Relaxed structures: CeNO4

A uniaxial stress strained CeNO4 along [100]. Positive strain is tensile. Indices refer to the conventional cell of the ordered crystal (Cmcm). On the hexagonal axes of the simpler crystal in which N and O aren't told apart, [100] is of the type <11-20>. The atoms and the rest of the lattice relaxed, so that the only stress is the imposed one.

CeNO4 (Cmcm), -3% uniaxial strain along [100], spin-polarized, relaxed in PBE (VASP):
{"group": "Cmcm", "cell": {"a": 5.127, "b": 9.322, "c": 8.453}, "sites": [["Ce", "4c", 0, 0.498, 0.75], ["N", "4c", 0, 0.1739, 0.25], ["O", "4b", 0, 0.5, 0], ["O", "4c", 0, 0.0346, 0.25], ["O", "8g", 0.2188, 0.2423, 0.25]]}

CeNO4 (Cmcm), -1.5% uniaxial strain along [100], spin-polarized, relaxed in PBE (VASP):
{"group": "Cmcm", "cell": {"a": 5.206, "b": 9.215, "c": 8.443}, "sites": [["Ce", "4c", 0, 0.4991, 0.25], ["N", "4c", 0, 0.1681, 0.25], ["O", "4b", 0, 0.5, 0], ["O", "4c", 0, 0.0272, 0.25], ["O", "8g", 0.2157, 0.238, 0.25]]}

CeNO4 (Cmcm), +1.5% uniaxial strain along [100], spin-polarized, relaxed in PBE (VASP):
{"group": "Cmcm", "cell": {"a": 5.365, "b": 9.091, "c": 8.443}, "sites": [["Ce", "4c", 0, 0.4983, 0.75], ["N", "4c", 0, 0.1626, 0.75], ["O", "4b", 0, 0.5, 0], ["O", "4c", 0, 0.0204, 0.75], ["O", "8g", 0.2089, 0.2343, 0.75]]}

CeNO4 (Cmcm), +3% uniaxial strain along [100], spin-polarized, relaxed in PBE (VASP):
{"group": "Cmcm", "cell": {"a": 5.444, "b": 9.029, "c": 8.443}, "sites": [["Ce", "4c", 0, 0.4972, 0.75], ["N", "4c", 0, 0.1591, 0.75], ["O", "4b", 0, 0.5, 0], ["O", "4c", 0, 0.0163, 0.75], ["O", "8g", 0.2057, 0.2317, 0.75]]}

CeNO4 (Cmcm), +3% uniaxial strain along [100], other dimensions held, spin-polarized, relaxed in PBE (VASP):
{"group": "Cmcm", "cell": {"a": 5.444, "b": 9.152, "c": 8.441}, "sites": [["Ce", "4c", 0, 0.4979, 0.75], ["N", "4c", 0, 0.1616, 0.75], ["O", "4b", 0, 0.5, 0], ["O", "4c", 0, 0.0206, 0.75], ["O", "8g", 0.2057, 0.2329, 0.75]]}
